Relaxed structures: Cd7ZnSe8

In Cd7ZnSe8, every Se atom was replaced by S or Te. Each began in the structure of Cd7ZnSe8, and the atoms and the lattice relaxed within its symmetry.

Cd7ZnS8 (P3m1), relaxed in PBEsol (VASP):
{"group": "P3m1", "cell": {"a": 4.081, "c": 26.747}, "sites": [["Cd", "1a", 0, 0, 0.3712], ["Cd", "1a", 0, 0, 0.6254], ["Cd", "1a", 0, 0, 0.8794], ["Cd", "1c", "2/3", "1/3", 0.0067], ["Cd", "1c", "2/3", "1/3", 0.2441], ["Cd", "1c", "2/3", "1/3", 0.4983], ["Cd", "1c", "2/3", "1/3", 0.7524], ["S", "1a", 0, 0, 0.2116], ["S", "1a", 0, 0, 0.4655], ["S", "1a", 0, 0, 0.7196], ["S", "1a", 0, 0, 0.9737], ["S", "1c", "2/3", "1/3", 0.1013], ["S", "1c", "2/3", "1/3", 0.3384], ["S", "1c", "2/3", "1/3", 0.5926], ["S", "1c", "2/3", "1/3", 0.8467], ["Zn", "1a", 0, 0, 0.1247]]}

Cd7ZnTe8 (P3m1), relaxed in PBEsol (VASP):
{"group": "P3m1", "cell": {"a": 4.545, "c": 29.911}, "sites": [["Cd", "1a", 0, 0, 0.3723], ["Cd", "1a", 0, 0, 0.6254], ["Cd", "1a", 0, 0, 0.8786], ["Cd", "1c", "2/3", "1/3", 0.0054], ["Cd", "1c", "2/3", "1/3", 0.2457], ["Cd", "1c", "2/3", "1/3", 0.4988], ["Cd", "1c", "2/3", "1/3", 0.752], ["Te", "1a", 0, 0, 0.213], ["Te", "1a", 0, 0, 0.4662], ["Te", "1a", 0, 0, 0.7193], ["Te", "1a", 0, 0, 0.9725], ["Te", "1c", "2/3", "1/3", 0.0996], ["Te", "1c", "2/3", "1/3", 0.3396], ["Te", "1c", "2/3", "1/3", 0.5927], ["Te", "1c", "2/3", "1/3", 0.8459], ["Zn", "1a", 0, 0, 0.1246]]}

Cd7ZnS8 (P3m1), held on the lattice of Cd7ZnSe8, relaxed in PBEsol (VASP):
{"group": "P3m1", "cell": {"a": 4.261, "c": 27.99}, "sites": [["Cd", "1a", 0, 0, 0.3711], ["Cd", "1a", 0, 0, 0.625], ["Cd", "1a", 0, 0, 0.879], ["Cd", "1c", "2/3", "1/3", 0.006], ["Cd", "1c", "2/3", "1/3", 0.2442], ["Cd", "1c", "2/3", "1/3", 0.4981], ["Cd", "1c", "2/3", "1/3", 0.752], ["S", "1a", 0, 0, 0.2124], ["S", "1a", 0, 0, 0.4657], ["S", "1a", 0, 0, 0.7196], ["S", "1a", 0, 0, 0.9735], ["S", "1c", "2/3", "1/3", 0.1007], ["S", "1c", "2/3", "1/3", 0.3387], ["S", "1c", "2/3", "1/3", 0.5927], ["S", "1c", "2/3", "1/3", 0.8466], ["Zn", "1a", 0, 0, 0.1263]]}
